Relaxed structures from a DFT study of Re on Mg's site in MgO (Fm-3m)

They can include metastable forms and reference structures, such as a clean host or a free molecule. Learned potentials proposed many of the starting structures, and made any amorphous part.

A periodic cell (Mg38O39Re, charge +3, atomic moments summing to 1.9 μB), relaxed in r2SCAN:
78
Lattice="-6.306 4.204 6.306 -6.306 -6.306 4.204 6.306 4.204 6.306" pbc="T T T"
O 0 -0.001 1.97
O -2.083 -2.087 2.08
Mg -2.173 -0.002 2.149
Mg -4.128 -4.156 4.198
O -4.216 -2.106 4.199
Mg -2.103 -2.098 4.197
Mg -4.202 0.001 4.205
O -2.089 0 4.196
O -4.222 2.119 4.219
Mg -2.096 2.098 4.203
O 0 2.077 4.197
Mg 2.098 2.097 4.203
Mg 0.001 0.003 4.271
O -4.221 -4.223 6.285
O -6.305 -2.125 6.28
Mg -4.202 -2.105 6.295
O -2.088 -2.104 6.306
Mg -6.307 -0.073 6.307
O -4.217 0.004 6.302
Mg -2.102 -0.008 6.304
O 0.001 -0.022 6.32
Mg -4.13 2.051 6.303
O -2.097 2.106 6.308
Mg 0 2.109 6.301
O 2.095 2.106 6.307
O -6.309 2.229 6.301
Re -6.3 4.2 6.303
Mg 2.046 4.201 6.302
O 4.272 4.2 6.301
Mg -6.304 -4.142 6.375
Mg 0.002 0.07 8.337
O -8.403 -2.108 8.409
Mg -6.306 -2.103 8.411
O -4.209 -2.109 8.409
Mg -2.174 -2.105 8.353
Mg -8.403 -0.005 8.401
O -6.306 0.002 8.381
Mg -4.208 -0.006 8.401
O -2.082 -0.018 8.424
O -4.222 2.116 8.385
Mg -2.096 2.105 8.406
O 0.002 2.097 8.427
Mg 2.1 2.103 8.406
O -2.095 4.207 8.398
Mg 0.002 4.201 8.397
O 2.099 4.206 8.398
Mg -6.306 2.03 8.469
Mg -4.131 4.204 8.453
Mg 0.001 6.24 10.432
O -10.571 -2.101 10.505
Mg -8.349 -2.103 10.506
O -6.304 -2.104 10.506
O 0.004 -0.131 10.505
O -8.399 -0.007 10.499
Mg -6.304 -0.01 10.507
O -4.208 -0.008 10.5
Mg -2.176 0.049 10.505
O -6.305 2.12 10.486
Mg -4.202 2.107 10.504
O -2.087 2.095 10.505
Mg 0.002 2.172 10.501
O -4.216 4.203 10.5
Mg -2.103 4.204 10.512
O 0.001 4.223 10.527
O -2.083 6.322 10.522
Mg -6.305 2.095 12.536
Mg -8.402 0.002 12.604
O -6.304 0.022 12.611
Mg -4.208 0 12.604
O -2.082 -0.022 12.588
O -4.215 2.099 12.613
Mg -2.102 2.096 12.602
Mg -4.202 4.196 12.609
O -2.088 4.203 12.608
Mg -2.176 6.253 12.608
Mg -4.131 2.099 14.66
O -4.221 4.185 14.726
O -6.306 2.099 14.837

A periodic cell (Mg38O39Re, charge +1, atomic moments summing to 1.9 μB), relaxed in r2SCAN:
78
Lattice="-6.306 4.204 6.306 -6.306 -6.306 4.204 6.306 4.204 6.306" pbc="T T T"
O -2.097 -2.098 2.089
Mg -2.126 -0.002 2.141
O 0 -0.004 2.148
Mg -4.179 -4.164 4.199
O -4.203 -2.098 4.197
Mg -2.098 -2.102 4.198
Mg -4.206 -0.001 4.202
O -2.102 0 4.208
Mg 0 0.001 4.232
O -4.207 2.108 4.207
Mg -2.098 2.1 4.203
O 0.001 2.099 4.207
Mg 2.099 2.101 4.203
Mg -6.305 -4.194 6.319
O -4.207 -4.215 6.294
O -6.304 -2.109 6.302
Mg -4.205 -2.106 6.299
O -2.1 -2.106 6.294
Mg -6.305 -0.037 6.307
O -4.203 -0.01 6.305
Mg -2.099 -0.004 6.304
O 0.001 0 6.305
O -6.305 2.047 6.301
Mg -4.179 2.056 6.301
O -2.106 2.107 6.305
Mg 0.001 2.102 6.305
O 2.108 2.107 6.304
O -4.218 4.201 6.302
O 0.001 4.202 6.302
Mg 2.066 4.202 6.302
O -8.411 -2.108 8.411
Mg -6.304 -2.109 8.405
O -4.196 -2.108 8.41
Mg -2.123 -2.104 8.36
Mg -8.403 -0.007 8.405
O -6.304 -0.01 8.404
Mg -4.205 -0.006 8.406
O -2.095 -0.009 8.413
Mg 0.003 0.016 8.39
Mg -6.306 2.082 8.417
O -4.209 2.108 8.394
Mg -2.099 2.104 8.402
O 0 2.109 8.404
Mg 2.099 2.104 8.402
Mg -4.18 4.203 8.447
O -2.108 4.206 8.397
Mg 0 4.207 8.403
O 2.107 4.206 8.397
Mg -8.369 -2.104 10.506
O -2.085 -2.103 10.506
O -8.412 -0.009 10.503
Mg -6.305 -0.004 10.503
O -4.198 -0.009 10.503
Mg -2.125 0.043 10.506
O 0.001 0.051 10.506
O -6.305 2.098 10.502
Mg -4.205 2.102 10.503
O -2.101 2.108 10.503
Mg 0.001 2.135 10.501
O -4.205 4.205 10.513
Mg -2.099 4.204 10.508
O 0 4.208 10.506
O -2.097 6.313 10.513
Mg 0.001 6.293 10.488
Mg -8.403 -0.003 12.604
O -6.305 -0.001 12.6
Mg -4.206 -0.003 12.605
O -2.097 -0.011 12.6
Mg -6.304 2.097 12.575
O -4.202 2.098 12.599
Mg -2.097 2.099 12.605
Mg -4.206 4.2 12.609
O -2.101 4.196 12.61
Mg -2.125 6.262 12.608
O -6.304 2.101 14.658
Mg -4.178 2.1 14.666
O -4.206 4.196 14.717
Re -6.304 2.102 16.805

A periodic cell (Mg38O39Re, charge -1), relaxed in r2SCAN:
78
Lattice="-6.306 4.204 6.306 -6.306 -6.306 4.204 6.306 4.204 6.306" pbc="T T T"
O -2.097 -2.107 2.094
Mg -2.074 -0.003 2.072
O 0.005 -0.002 2.251
Mg -4.222 -4.234 4.196
O -4.189 -2.096 4.194
Mg -2.1 -2.103 4.191
Mg -4.194 0.001 4.202
O -2.105 -0.001 4.209
Mg 0.006 0.002 4.23
O -4.196 2.098 4.198
Mg -2.094 2.096 4.2
O 0.006 2.109 4.209
Mg 2.106 2.096 4.2
Mg -6.301 -4.234 6.273
O -4.197 -4.211 6.299
O -6.3 -2.102 6.303
Mg -4.194 -2.114 6.295
O -2.105 -2.112 6.289
Mg -6.3 -0.037 6.307
O -4.189 -0.017 6.304
Mg -2.1 -0.01 6.306
O 0.006 -0.002 6.294
O -6.3 1.943 6.302
Mg -4.221 2.12 6.301
O -2.084 2.085 6.303
Mg 0.005 2.087 6.307
O 2.095 2.086 6.303
Re -6.301 4.198 6.301
O -4.042 4.197 6.299
Mg -2.061 4.198 6.3
O 0.006 4.198 6.3
Mg 2.073 4.199 6.3
O 4.053 4.199 6.3
O -8.391 -2.111 8.391
Mg -6.301 -2.114 8.392
O -4.211 -2.111 8.391
Mg -2.074 -2.109 8.426
Mg -8.4 -0.008 8.401
O -6.3 -0.017 8.414
Mg -4.2 -0.008 8.402
O -2.097 -0.006 8.403
Mg 0.006 -0.033 8.426
Mg -6.3 2.124 8.378
O -4.197 2.097 8.4
Mg -2.094 2.099 8.402
O 0.006 2.108 8.39
Mg 2.106 2.099 8.402
Mg -4.222 4.2 8.378
O -2.085 4.202 8.412
Mg 0.006 4.205 8.411
O 2.096 4.202 8.413
O -8.391 0.005 10.501
Mg -6.301 0.004 10.497
O -4.211 0.006 10.501
Mg -2.074 -0.03 10.502
O 0.005 0.148 10.501
O -6.3 2.093 10.51
Mg -4.194 2.101 10.497
O -2.105 2.107 10.5
Mg 0.006 2.128 10.496
O -4.19 4.203 10.515
Mg -2.1 4.205 10.508
O 0.006 4.193 10.501
O -2.098 6.302 10.505
Mg 0.006 6.325 10.531
Mg -8.4 -0.005 12.604
O -6.3 -0.018 12.595
Mg -4.2 -0.005 12.604
O -2.098 -0.007 12.605
Mg -6.3 2.089 12.574
O -4.189 2.092 12.594
Mg -2.1 2.09 12.601
Mg -4.194 4.194 12.612
O -2.105 4.188 12.61
Mg -2.074 6.325 12.607
O -6.299 2.093 14.554
Mg -4.221 2.094 14.731
O -4.197 4.198 14.709

A periodic cell (Mg38O39Re, charge +5), relaxed in r2SCAN:
78
Lattice="-6.306 4.204 6.306 -6.306 -6.306 4.204 6.306 4.204 6.306" pbc="T T T"
O 0.001 0.003 1.896
O -2.067 -2.062 2.063
Mg -2.207 0.005 2.207
Re -6.306 -6.303 4.205
Mg -4.096 -4.1 4.2
O -4.217 -2.098 4.198
Mg -2.095 -2.088 4.204
Mg -4.205 0.002 4.217
O -2.083 0.009 4.208
O -4.235 2.144 4.244
Mg -2.088 2.104 4.218
O 0.001 2.072 4.204
Mg 2.091 2.103 4.219
Mg 0.003 0.012 4.317
O -4.234 -4.241 6.267
O -6.305 -2.135 6.276
Mg -4.207 -2.101 6.295
O -2.085 -2.106 6.304
Mg -6.304 -0.115 6.317
O -4.217 -0.001 6.313
Mg -2.096 -0.009 6.307
O 0.002 -0.027 6.338
Mg -4.096 1.999 6.31
O -2.099 2.118 6.319
Mg 0.002 2.113 6.307
O 2.102 2.116 6.319
O -6.304 2.309 6.308
Mg 1.989 4.204 6.307
Mg -6.305 -4.117 6.407
Mg -2.208 -2.104 8.305
Mg 0.002 0.105 8.321
O -8.406 -2.113 8.422
Mg -6.306 -2.102 8.416
O -4.205 -2.114 8.423
Mg -8.393 -0.013 8.408
O -6.304 0 8.379
Mg -4.213 -0.014 8.408
O -2.068 -0.037 8.446
O -4.235 2.143 8.369
Mg -2.088 2.119 8.409
O 0.001 2.107 8.437
Mg 2.091 2.119 8.409
O -2.098 4.221 8.394
Mg 0.002 4.208 8.399
O 2.102 4.219 8.395
Mg -6.304 2 8.496
Mg -4.096 4.21 8.511
Mg 0.002 6.221 10.408
O -10.716 -2.099 10.51
Mg -8.296 -2.099 10.509
O -6.306 -2.1 10.51
O -1.898 -2.1 10.511
O -0.001 -0.205 10.508
O -8.404 -0.011 10.497
Mg -6.305 -0.007 10.508
O -4.205 -0.014 10.497
Mg -2.206 0.107 10.506
O -6.303 2.133 10.479
Mg -4.204 2.114 10.509
O -2.085 2.108 10.504
Mg 0.002 2.214 10.5
O -4.217 4.212 10.513
Mg -2.095 4.207 10.522
O 0.003 4.237 10.54
O -2.068 6.347 10.55
Mg -6.304 2.095 12.501
Mg -8.394 0.004 12.597
O -6.304 0.033 12.611
Mg -4.214 0.002 12.598
O -2.069 -0.038 12.573
O -4.218 2.097 12.609
Mg -2.096 2.102 12.6
Mg -4.206 4.193 12.612
O -2.085 4.203 12.618
Mg -2.207 6.204 12.616
Mg -4.098 2.101 14.61
O -4.234 4.168 14.752
O -6.305 2.104 14.922

A periodic cell (Mg38O39Re, atomic moments summing to 0.9 μB), relaxed in r2SCAN:
78
Lattice="-6.306 4.204 6.306 -6.306 -6.306 4.204 6.306 4.204 6.306" pbc="T T T"
O -2.098 -2.1 2.092
Mg -2.118 -0.002 2.114
O 0.001 -0.002 2.18
Mg -4.214 -4.202 4.199
O -4.194 -2.092 4.197
Mg -2.101 -2.104 4.195
Mg -4.202 0.002 4.205
O -2.1 0.001 4.204
Mg 0.002 0.001 4.231
O -4.205 2.106 4.201
Mg -2.099 2.099 4.203
O 0 2.102 4.207
Mg 2.099 2.099 4.204
Mg -6.304 -4.206 6.291
O -4.204 -4.211 6.3
O -6.305 -2.104 6.307
Mg -4.203 -2.107 6.296
O -2.1 -2.106 6.297
Mg -6.305 -0.042 6.307
O -4.194 -0.014 6.304
Mg -2.102 -0.002 6.306
O 0.001 -0.002 6.308
O -6.305 1.961 6.3
Mg -4.214 2.096 6.302
O -2.098 2.097 6.304
Mg 0.001 2.097 6.308
O 2.1 2.097 6.304
Mg 2.074 4.202 6.302
O -8.403 -2.108 8.402
Mg -6.304 -2.109 8.402
O -4.206 -2.108 8.402
Mg -2.118 -2.104 8.387
Mg -8.405 -0.004 8.404
O -6.305 -0.015 8.411
Mg -4.205 -0.004 8.404
O -2.098 -0.006 8.409
Mg 0.001 0.002 8.419
Mg -6.305 2.096 8.388
O -4.205 2.104 8.398
Mg -2.099 2.102 8.403
O 0.001 2.113 8.397
Mg 2.101 2.102 8.403
Mg -4.186 4.202 8.42
O -2.098 4.207 8.405
Mg 0.001 4.208 8.405
O 2.1 4.206 8.405
O -10.43 -2.104 10.506
Mg -8.379 -2.104 10.505
O -6.305 -2.104 10.506
O -2.181 -2.104 10.506
O -8.404 0.001 10.503
Mg -6.305 0.001 10.499
O -4.206 0.001 10.503
Mg -2.09 0.002 10.505
O 0.001 0.138 10.507
O -6.305 2.1 10.5
Mg -4.202 2.1 10.501
O -2.11 2.112 10.503
Mg 0.001 2.14 10.5
O -4.203 4.205 10.51
Mg -2.101 4.205 10.511
O 0.002 4.203 10.5
O -2.1 6.309 10.507
Mg 0 6.304 10.516
Mg -8.403 -0.001 12.604
O -6.304 -0.004 12.601
Mg -4.205 -0.001 12.604
O -2.099 -0.007 12.606
Mg -6.305 2.098 12.577
O -4.204 2.098 12.603
Mg -2.102 2.097 12.602
Mg -4.203 4.202 12.612
O -2.11 4.19 12.61
Mg -2.09 6.3 12.608
O -6.305 2.1 14.627
Mg -4.186 2.1 14.693
O -4.205 4.198 14.715
Re -6.306 2.1 16.812

A periodic cell (Mg38O39Re, charge +2, atomic moments summing to 2.9 μB), relaxed in r2SCAN:
78
Lattice="-6.306 4.204 6.306 -6.306 -6.306 4.204 6.306 4.204 6.306" pbc="T T T"
O -2.091 -2.092 2.084
Mg -2.147 -0.002 2.145
O 0.004 0 2.056
Mg -4.153 -4.156 4.199
O -4.209 -2.102 4.198
Mg -2.099 -2.101 4.197
Mg -4.204 -0.001 4.202
O -2.094 0 4.2
Mg 0.002 0.001 4.247
O -4.213 2.112 4.211
Mg -2.097 2.101 4.203
O 0.001 2.088 4.202
Mg 2.1 2.1 4.203
O -4.213 -4.219 6.289
O -6.305 -2.114 6.292
Mg -4.205 -2.104 6.298
O -2.095 -2.106 6.298
Mg -6.305 -0.048 6.304
O -4.21 -0.003 6.302
Mg -2.1 -0.005 6.302
O 0.001 -0.011 6.314
O -6.306 2.143 6.3
Mg -4.155 2.052 6.302
O -2.102 2.107 6.305
Mg 0.001 2.105 6.303
O 2.103 2.107 6.305
Re -6.304 4.199 6.303
O -4.244 4.203 6.304
Mg -6.305 -4.16 6.353
O -8.41 -2.107 8.41
Mg -6.307 -2.104 8.409
O -4.205 -2.107 8.409
Mg -2.154 -2.105 8.351
Mg -8.404 -0.005 8.404
O -6.305 -0.003 8.39
Mg -4.206 -0.005 8.403
O -2.091 -0.015 8.416
Mg 0.001 0.048 8.36
Mg -6.305 2.052 8.446
O -4.212 2.113 8.392
Mg -2.097 2.103 8.403
O 0.002 2.102 8.417
Mg 2.1 2.103 8.403
O -2.099 4.205 8.398
Mg 0.003 4.203 8.398
O 2.106 4.205 8.396
Mg -4.15 4.203 8.455
Mg -8.358 -2.104 10.506
O -6.306 -2.104 10.506
Mg -4.254 -2.104 10.505
O -2.061 -2.104 10.503
O -8.407 -0.008 10.502
Mg -6.305 -0.006 10.505
O -4.203 -0.008 10.502
Mg -2.15 0.047 10.505
O 0.001 -0.045 10.507
O -6.304 2.11 10.492
Mg -4.204 2.103 10.506
O -2.094 2.102 10.505
Mg 0.002 2.146 10.502
O -4.209 4.204 10.508
Mg -2.098 4.203 10.51
O 0.002 4.213 10.515
O -2.09 6.317 10.517
Mg 0.002 6.258 10.455
Mg -8.403 -0.003 12.604
O -6.305 0.012 12.606
Mg -4.206 -0.003 12.604
O -2.091 -0.015 12.595
Mg -6.305 2.098 12.56
O -4.21 2.099 12.608
Mg -2.1 2.099 12.605
Mg -4.205 4.199 12.609
O -2.095 4.2 12.609
Mg -2.151 6.254 12.608
Mg -4.157 2.099 14.663
O -4.213 4.19 14.723
O -6.308 2.1 14.752

A periodic cell (Mg38O39Re, charge +4, atomic moments summing to 1 μB), relaxed in r2SCAN:
78
Lattice="-6.306 4.204 6.306 -6.306 -6.306 4.204 6.306 4.204 6.306" pbc="T T T"
O 0.002 -0.002 1.964
O -2.082 -2.075 2.068
Mg -2.177 0 2.194
Mg -4.125 -4.109 4.197
O -4.216 -2.098 4.195
Mg -2.097 -2.098 4.199
Mg -4.207 -0.002 4.208
O -2.088 0.001 4.206
O -4.222 2.129 4.231
Mg -2.094 2.101 4.209
O 0.001 2.079 4.201
Mg 2.096 2.101 4.209
Mg 0.001 0.004 4.276
O -4.222 -4.238 6.271
O -6.305 -2.128 6.282
Mg -4.207 -2.107 6.294
O -2.088 -2.11 6.295
Mg -6.305 -0.082 6.311
O -4.215 -0.011 6.307
Mg -2.096 -0.011 6.302
O 0.001 -0.022 6.324
Mg -4.126 2 6.305
O -2.106 2.115 6.311
Mg 0.001 2.101 6.303
O 2.109 2.115 6.311
O -6.305 2.232 6.303
Re -6.304 4.2 6.303
O -4.407 4.203 6.303
Mg -2.003 4.2 6.302
O 0.002 4.2 6.302
Mg 2.008 4.2 6.302
O 4.413 4.199 6.302
Mg -6.306 -4.145 6.373
Mg -2.177 -2.109 8.307
Mg 0.001 0.067 8.342
O -8.413 -2.115 8.42
Mg -6.304 -2.107 8.407
O -4.197 -2.115 8.42
Mg -8.4 -0.013 8.406
O -6.305 -0.005 8.384
Mg -4.21 -0.014 8.406
O -2.081 -0.035 8.435
O -4.222 2.129 8.373
Mg -2.094 2.108 8.402
O 0.001 2.099 8.424
Mg 2.096 2.108 8.402
O -2.106 4.21 8.387
Mg 0.002 4.201 8.401
O 2.109 4.21 8.387
Mg -6.305 2.027 8.466
Mg -4.125 4.203 8.501
Mg 0.002 6.24 10.434
O 0.003 -0.138 10.505
O -8.412 -0.02 10.496
Mg -6.304 -0.007 10.504
O -4.196 -0.021 10.497
Mg -2.177 0.093 10.503
O -6.305 2.117 10.484
Mg -4.207 2.106 10.504
O -2.088 2.105 10.501
Mg 0.001 2.177 10.497
O -4.216 4.205 10.513
Mg -2.097 4.201 10.514
O 0.001 4.223 10.525
O -2.082 6.332 10.538
Mg -6.305 2.091 12.529
Mg -8.4 -0.006 12.598
O -6.305 0.016 12.607
Mg -4.209 -0.006 12.598
O -2.082 -0.034 12.576
O -4.216 2.094 12.6
Mg -2.097 2.097 12.6
Mg -4.208 4.193 12.609
O -2.089 4.193 12.613
Mg -2.178 6.205 12.612
Mg -4.125 2.095 14.611
O -4.222 4.169 14.74
O -6.304 2.096 14.845

A periodic cell (Mg79O80Re, charge +3, atomic moments summing to 1.9 μB), relaxed in r2SCAN:
160
Lattice="-4.204 8.408 8.408 -8.408 8.408 -4.204 -4.204 -8.408 8.408" pbc="T T T"
O -8.409 8.408 -2.235
O -4.204 4.204 -2.102
O -6.335 6.327 -2.125
Mg -8.408 6.227 -2.024
O -4.204 2.09 -0.002
Mg -2.177 2.159 -0.001
Mg -8.409 4.19 0.016
O -6.314 4.209 -0.005
Mg -4.218 4.216 -0.002
O -8.41 6.325 -0.005
Mg -6.301 6.302 0.013
O -10.487 8.408 -0.012
Mg -8.41 8.408 0.092
Mg -6.306 0 2.102
O -4.2 0 2.085
O -10.538 2.082 2.125
Mg -8.392 2.108 2.099
O -6.306 2.103 2.102
Mg -4.22 2.108 2.105
O -2.073 2.081 2.079
Mg -10.503 4.22 2.1
O -8.413 4.202 2.108
Mg -6.306 4.205 2.102
O -4.199 4.202 2.096
O -10.506 6.307 2.104
Mg -8.408 6.302 2.116
O -6.306 6.308 2.102
Mg -10.516 8.408 2.116
O -8.404 8.408 2.121
Mg -6.306 8.408 2.102
O -10.506 10.51 2.104
Mg -8.408 10.514 2.116
Mg -10.503 12.597 2.1
Mg -2.177 0 2.155
O -2.102 -4.204 4.204
Mg -6.294 -2.105 4.204
O -4.194 -2.101 4.197
Mg -2.108 -2.105 4.219
Re -12.609 0 4.204
O -10.572 0 4.205
Mg -8.332 0 4.206
O -6.291 0 4.201
Mg -4.211 0 4.215
O -8.407 2.091 4.205
Mg -6.294 2.106 4.204
O -4.194 2.101 4.197
Mg -2.109 2.105 4.219
Mg -10.434 2.159 4.205
O -10.529 4.195 4.206
Mg -8.394 4.216 4.206
O -6.298 4.209 4.209
Mg -4.202 4.19 4.188
O -2.102 4.204 4.204
Mg -10.507 6.32 4.207
O -8.402 6.307 4.214
Mg -6.31 6.302 4.191
O -4.202 6.325 4.209
O -10.506 8.408 4.209
Mg -8.42 8.408 4.2
O -6.283 8.408 4.217
Mg -10.507 10.496 4.207
O -8.402 10.509 4.214
O -10.528 12.621 4.206
Mg -4.203 6.227 6.228
Mg -6.31 -4.189 6.301
O -4.201 -4.21 6.325
Mg -8.39 -2.107 6.311
O -6.302 -2.103 6.303
Mg -4.202 -2.087 6.303
O -8.41 0 6.289
Mg -6.292 0 6.311
O -4.197 0 6.3
O -10.539 2.081 6.283
Mg -8.39 2.107 6.311
O -6.302 2.103 6.304
Mg -4.201 2.087 6.303
O -12.615 4.198 6.286
Mg -10.506 4.219 6.311
O -8.408 4.204 6.306
Mg -6.31 4.189 6.301
O -4.201 4.21 6.326
Mg -12.614 6.321 6.309
O -10.514 6.305 6.308
Mg -8.425 6.301 6.301
O -6.277 6.327 6.329
O -12.618 8.408 6.312
Mg -10.523 8.408 6.301
O -8.405 8.408 6.323
Mg -6.38 8.408 6.251
Mg -12.614 10.495 6.309
O -10.514 10.511 6.308
Mg -8.425 10.515 6.301
O -12.615 12.618 6.286
Mg -10.506 12.597 6.311
Mg -10.435 0 6.36
Mg -12.613 2.181 6.384
O -4.204 -6.439 8.408
O -6.287 -4.213 8.406
Mg -4.204 -4.108 8.408
O -8.414 -2.101 8.398
Mg -6.309 -2.088 8.405
O -4.204 -2.086 8.408
O -10.533 0 8.395
Mg -8.395 0 8.412
O -6.31 0 8.403
Mg -4.204 0 8.408
O -12.614 2.083 8.403
Mg -10.505 2.107 8.421
O -8.414 2.101 8.398
Mg -6.309 2.088 8.405
O -4.204 2.086 8.408
Mg -4.204 4.109 8.408
Mg -12.613 4.219 8.424
O -10.518 4.199 8.403
Mg -8.422 4.193 8.406
O -6.287 4.213 8.406
Mg -6.381 6.249 8.407
O -12.622 6.307 8.414
Mg -10.521 6.303 8.408
O -8.408 6.318 8.406
O -4.204 6.44 8.408
Mg -12.605 8.408 8.397
O -10.524 8.408 8.411
Mg -8.483 8.408 8.406
O -6.242 8.408 8.407
O -12.622 10.509 8.414
Mg -10.521 10.514 8.408
Mg -6.313 -4.188 10.512
Mg -8.407 -2.106 10.496
O -6.309 -2.102 10.508
O -8.412 0 10.491
Mg -6.299 0 10.496
O -10.51 2.1 10.51
Mg -8.407 2.106 10.496
O -6.309 2.102 10.508
O -12.617 4.206 10.516
Mg -10.51 4.203 10.51
O -8.403 4.206 10.504
Mg -6.313 4.189 10.512
O -14.742 6.327 10.533
Mg -12.596 6.3 10.507
O -10.51 6.305 10.51
Mg -8.424 6.3 10.513
O -6.278 6.327 10.487
Mg -14.638 8.408 10.457
O -12.615 8.408 10.527
Mg -8.406 0 12.519
Mg -6.299 -2.105 12.597
O -6.329 0 12.624
Mg -10.514 2.107 12.599
O -8.406 2.083 12.617
Mg -6.299 2.105 12.597
Mg -12.598 4.193 12.614
O -10.502 4.199 12.617
Mg -8.406 4.219 12.596
Mg -14.638 6.249 12.612
O -12.611 6.318 12.614
Mg -8.407 2.181 14.636
O -10.481 2.081 14.737
O -8.407 0 14.847

A periodic cell (Mg79O80Re, charge +1, atomic moments summing to 1.9 μB), relaxed in r2SCAN:
160
Lattice="-4.204 8.408 8.408 -8.408 8.408 -4.204 -4.204 -8.408 8.408" pbc="T T T"
O -4.204 4.204 -2.102
Mg -8.409 6.283 -2.058
O -6.315 6.313 -2.111
O -8.408 8.409 -2.058
O -4.21 2.101 -0.001
Mg -2.146 2.126 -0.001
Mg -8.409 4.199 0.007
O -6.309 4.206 -0.002
Mg -4.211 4.209 -0.001
Mg -10.513 6.306 0.008
O -8.408 6.307 0.006
Mg -6.302 6.306 0.007
O -10.509 8.408 0.003
Mg -8.41 8.408 0.036
Mg -6.306 0 2.102
O -4.206 0 2.101
Mg -2.12 0 2.121
O -10.518 2.095 2.11
Mg -8.4 2.102 2.098
O -6.306 2.103 2.102
Mg -4.212 2.102 2.105
O -2.095 2.095 2.093
Mg -10.507 4.208 2.1
O -8.41 4.201 2.105
Mg -6.306 4.204 2.102
O -4.202 4.201 2.098
O -10.511 6.305 2.106
Mg -8.409 6.303 2.107
O -6.306 6.306 2.102
Mg -10.513 8.408 2.107
O -8.408 8.408 2.108
Mg -6.306 8.408 2.102
O -10.511 10.511 2.106
Mg -8.409 10.513 2.107
Mg -10.507 12.608 2.1
O -2.102 -4.204 4.204
Mg -6.3 -2.104 4.205
O -4.2 -2.103 4.203
O -10.466 0 4.204
Mg -8.372 0 4.205
O -6.299 0 4.205
Mg -4.205 0 4.209
Mg -10.466 2.126 4.203
O -8.402 2.101 4.204
Mg -6.3 2.104 4.205
O -4.2 2.103 4.203
Mg -2.105 2.102 4.212
O -10.517 4.198 4.205
Mg -8.401 4.209 4.204
O -6.303 4.207 4.206
Mg -4.203 4.199 4.197
O -2.102 4.204 4.204
Mg -10.51 6.309 4.205
O -8.408 6.305 4.207
Mg -6.31 6.306 4.197
O -4.204 6.307 4.197
O -10.51 8.408 4.204
Mg -8.412 8.408 4.201
O -6.304 8.408 4.201
Mg -10.51 10.507 4.205
O -8.408 10.511 4.207
O -10.517 12.619 4.205
Mg -6.307 -4.2 6.303
O -4.203 -4.212 6.313
Mg -8.4 -2.102 6.309
O -6.303 -2.104 6.306
Mg -4.204 -2.099 6.305
Mg -10.491 0 6.325
O -8.404 0 6.305
Mg -6.299 0 6.309
O -4.202 0 6.307
O -10.518 2.095 6.297
Mg -8.4 2.102 6.309
O -6.303 2.103 6.307
Mg -4.204 2.099 6.305
O -12.613 4.197 6.298
Mg -10.509 4.208 6.308
O -8.408 4.204 6.306
Mg -6.307 4.2 6.303
O -4.203 4.211 6.313
Mg -12.612 6.309 6.306
O -10.513 6.305 6.305
Mg -8.416 6.306 6.302
O -6.298 6.313 6.314
Mg -4.203 6.283 6.261
O -12.614 8.408 6.304
Mg -10.517 8.408 6.302
O -8.412 8.408 6.306
Mg -6.324 8.408 6.286
Mg -12.612 10.507 6.306
O -10.513 10.512 6.305
Mg -8.416 10.51 6.302
O -12.613 12.62 6.298
Mg -10.509 12.608 6.308
Mg -12.613 2.126 6.35
O -4.204 -6.335 8.409
O -6.299 -4.211 8.406
Mg -4.204 -4.171 8.408
O -8.408 -2.103 8.404
Mg -6.306 -2.099 8.407
O -4.204 -2.099 8.408
O -10.512 0 8.41
Mg -8.404 0 8.41
O -6.306 0 8.407
Mg -4.204 0 8.408
O -12.612 2.101 8.414
Mg -10.506 2.102 8.415
O -8.408 2.103 8.404
Mg -6.306 2.099 8.407
O -4.204 2.099 8.408
Mg -12.613 4.209 8.415
O -10.513 4.201 8.406
Mg -8.415 4.199 8.407
O -6.299 4.211 8.406
Mg -4.204 4.171 8.408
O -12.616 6.305 8.408
Mg -10.516 6.304 8.407
O -8.414 6.307 8.407
Mg -6.35 6.282 8.407
O -4.204 6.335 8.407
Mg -12.61 8.408 8.403
O -10.517 8.408 8.407
Mg -8.444 8.408 8.407
O -6.35 8.408 8.407
O -12.616 10.511 8.408
Mg -10.516 10.512 8.407
Mg -6.309 -4.2 10.511
Mg -8.407 -2.105 10.504
O -6.305 -2.103 10.506
O -8.407 0 10.504
Mg -6.303 0 10.505
O -10.51 2.102 10.51
Mg -8.407 2.105 10.504
O -6.305 2.103 10.506
O -12.614 4.207 10.513
Mg -10.51 4.204 10.51
O -8.406 4.207 10.506
Mg -6.309 4.2 10.511
O -14.721 6.313 10.518
Mg -12.604 6.306 10.506
O -10.51 6.305 10.51
Mg -8.416 6.306 10.513
O -6.297 6.313 10.501
Mg -14.697 8.408 10.49
O -12.611 8.408 10.51
Mg -6.303 -2.102 12.603
Mg -8.406 0 12.576
O -6.306 0 12.608
Mg -10.514 2.102 12.604
O -8.408 2.101 12.606
Mg -6.303 2.102 12.603
Mg -12.605 4.199 12.612
O -10.506 4.201 12.614
Mg -8.407 4.209 12.605
Mg -14.67 6.282 12.612
O -12.606 6.307 12.612
O -8.408 -0.001 14.669
O -10.501 2.095 14.722
Mg -8.407 2.125 14.669
Re -8.408 0.001 16.812
